Relaxed structures: Ti2FeIr2CuGa2

Biaxial strain was applied to Ti2FeIr2CuGa2 in the (001) plane. Positive strain is tensile. The atoms and the rest of the lattice relaxed, so that the only stress is the imposed one.

Ti2FeIr2CuGa2 (P-4m2), spin-polarized, relaxed in BEEF-vdW (VASP):
{"group": "P-4m2", "cell": {"a": 4.369, "c": 5.93}, "sites": [["Cu", "1d", 0, 0, 0.5], ["Fe", "1a", 0, 0, 0], ["Ga", "2g", 0, 0.5, 0.2489], ["Ir", "1b", 0.5, 0.5, 0], ["Ir", "1c", 0.5, 0.5, 0.5], ["Ti", "2g", 0, 0.5, 0.7567]]}

Ti2FeIr2CuGa2 (P-4m2), spin-polarized, relaxed in r2SCAN (VASP):
{"group": "P-4m2", "cell": {"a": 4.336, "c": 5.885}, "sites": [["Cu", "1d", 0, 0, 0.5], ["Fe", "1a", 0, 0, 0], ["Ga", "2g", 0, 0.5, 0.2486], ["Ir", "1b", 0.5, 0.5, 0], ["Ir", "1c", 0.5, 0.5, 0.5], ["Ti", "2g", 0, 0.5, 0.7553]]}

Ti2FeIr2CuGa2 (P-4m2), -0.5% biaxial strain in the (001) plane, spin-polarized, relaxed in PBEsol (GPAW):
{"group": "P-4m2", "cell": {"a": 4.279, "c": 5.901}, "sites": [["Cu", "1d", 0, 0, 0.5], ["Fe", "1a", 0, 0, 0], ["Ga", "2g", 0, 0.5, 0.2502], ["Ir", "1b", 0.5, 0.5, 0], ["Ir", "1c", 0.5, 0.5, 0.5], ["Ti", "2g", 0, 0.5, 0.7565]]}

Ti2FeIr2CuGa2 (P-4m2), -0.5% biaxial strain in the (001) plane, spin-polarized, relaxed in BEEF-vdW (VASP):
{"group": "P-4m2", "cell": {"a": 4.347, "c": 5.961}, "sites": [["Cu", "1d", 0, 0, 0.5], ["Fe", "1a", 0, 0, 0], ["Ga", "2g", 0, 0.5, 0.2489], ["Ir", "1b", 0.5, 0.5, 0], ["Ir", "1c", 0.5, 0.5, 0.5], ["Ti", "2g", 0, 0.5, 0.7569]]}

Ti2FeIr2CuGa2 (P-4m2), -0.5% biaxial strain in the (001) plane, spin-polarized, relaxed in r2SCAN (VASP):
{"group": "P-4m2", "cell": {"a": 4.314, "c": 5.913}, "sites": [["Cu", "1d", 0, 0, 0.5], ["Fe", "1a", 0, 0, 0], ["Ga", "2g", 0, 0.5, 0.2485], ["Ir", "1b", 0.5, 0.5, 0], ["Ir", "1c", 0.5, 0.5, 0.5], ["Ti", "2g", 0, 0.5, 0.7554]]}

Ti2FeIr2CuGa2 (P-4m2), -1% biaxial strain in the (001) plane, spin-polarized, relaxed in PBEsol (GPAW):
{"group": "P-4m2", "cell": {"a": 4.258, "c": 5.94}, "sites": [["Cu", "1d", 0, 0, 0.5], ["Fe", "1a", 0, 0, 0], ["Ga", "2g", 0, 0.5, 0.2508], ["Ir", "1b", 0.5, 0.5, 0], ["Ir", "1c", 0.5, 0.5, 0.5], ["Ti", "2g", 0, 0.5, 0.7563]]}

Ti2FeIr2CuGa2 (P-4m2), -1% biaxial strain in the (001) plane, spin-polarized, relaxed in BEEF-vdW (VASP):
{"group": "P-4m2", "cell": {"a": 4.325, "c": 5.993}, "sites": [["Cu", "1d", 0, 0, 0.5], ["Fe", "1a", 0, 0, 0], ["Ga", "2g", 0, 0.5, 0.2488], ["Ir", "1b", 0.5, 0.5, 0], ["Ir", "1c", 0.5, 0.5, 0.5], ["Ti", "2g", 0, 0.5, 0.757]]}

Ti2FeIr2CuGa2 (P-4m2), -1% biaxial strain in the (001) plane, spin-polarized, relaxed in r2SCAN (VASP) (doubtful):
{"group": "P-4m2", "cell": {"a": 4.292, "c": 5.943}, "sites": [["Cu", "1d", 0, 0, 0.5], ["Fe", "1a", 0, 0, 0], ["Ga", "2g", 0, 0.5, 0.2484], ["Ir", "1b", 0.5, 0.5, 0], ["Ir", "1c", 0.5, 0.5, 0.5], ["Ti", "2g", 0, 0.5, 0.7556]]}

Ti2FeIr2CuGa2 (P-4m2), -1.5% biaxial strain in the (001) plane, spin-polarized, relaxed in PBEsol (GPAW):
{"group": "P-4m2", "cell": {"a": 4.236, "c": 5.991}, "sites": [["Cu", "1d", 0, 0, 0.5], ["Fe", "1a", 0, 0, 0], ["Ga", "2g", 0, 0.5, 0.252], ["Ir", "1b", 0.5, 0.5, 0], ["Ir", "1c", 0.5, 0.5, 0.5], ["Ti", "2g", 0, 0.5, 0.7557]]}

Ti2FeIr2CuGa2 (P-4m2), -1.5% biaxial strain in the (001) plane, spin-polarized, relaxed in BEEF-vdW (VASP) (doubtful):
{"group": "P-4m2", "cell": {"a": 4.303, "c": 6.027}, "sites": [["Cu", "1d", 0, 0, 0.5], ["Fe", "1a", 0, 0, 0], ["Ga", "2g", 0, 0.5, 0.2488], ["Ir", "1b", 0.5, 0.5, 0], ["Ir", "1c", 0.5, 0.5, 0.5], ["Ti", "2g", 0, 0.5, 0.7572]]}

Ti2FeIr2CuGa2 (P-4m2), -1.5% biaxial strain in the (001) plane, spin-polarized, relaxed in r2SCAN (VASP) (doubtful):
{"group": "P-4m2", "cell": {"a": 4.271, "c": 5.975}, "sites": [["Cu", "1d", 0, 0, 0.5], ["Fe", "1a", 0, 0, 0], ["Ga", "2g", 0, 0.5, 0.2482], ["Ir", "1b", 0.5, 0.5, 0], ["Ir", "1c", 0.5, 0.5, 0.5], ["Ti", "2g", 0, 0.5, 0.7557]]}

Ti2FeIr2CuGa2 (P-4m2), -1.5% biaxial strain in the (001) plane, other dimensions held, spin-polarized, relaxed in PBEsol (GPAW):
{"group": "P-4m2", "cell": {"a": 4.236, "c": 5.867}, "sites": [["Cu", "1d", 0, 0, 0.5], ["Fe", "1a", 0, 0, 0], ["Ga", "2g", 0, 0.5, 0.2517], ["Ir", "1b", 0.5, 0.5, 0], ["Ir", "1c", 0.5, 0.5, 0.5], ["Ti", "2g", 0, 0.5, 0.7554]]}

Ti2FeIr2CuGa2 (P-4m2), -1.5% biaxial strain in the (001) plane, other dimensions held, spin-polarized, relaxed in BEEF-vdW (VASP) (doubtful):
{"group": "P-4m2", "cell": {"a": 4.303, "c": 5.93}, "sites": [["Cu", "1d", 0, 0, 0.5], ["Fe", "1a", 0, 0, 0], ["Ga", "2g", 0, 0.5, 0.2491], ["Ir", "1b", 0.5, 0.5, 0], ["Ir", "1c", 0.5, 0.5, 0.5], ["Ti", "2g", 0, 0.5, 0.7566]]}

Ti2FeIr2CuGa2 (P-4m2), -1.5% biaxial strain in the (001) plane, other dimensions held, spin-polarized, relaxed in r2SCAN (VASP) (doubtful):
{"group": "P-4m2", "cell": {"a": 4.271, "c": 5.885}, "sites": [["Cu", "1d", 0, 0, 0.5], ["Fe", "1a", 0, 0, 0], ["Ga", "2g", 0, 0.5, 0.2486], ["Ir", "1b", 0.5, 0.5, 0], ["Ir", "1c", 0.5, 0.5, 0.5], ["Ti", "2g", 0, 0.5, 0.7554]]}
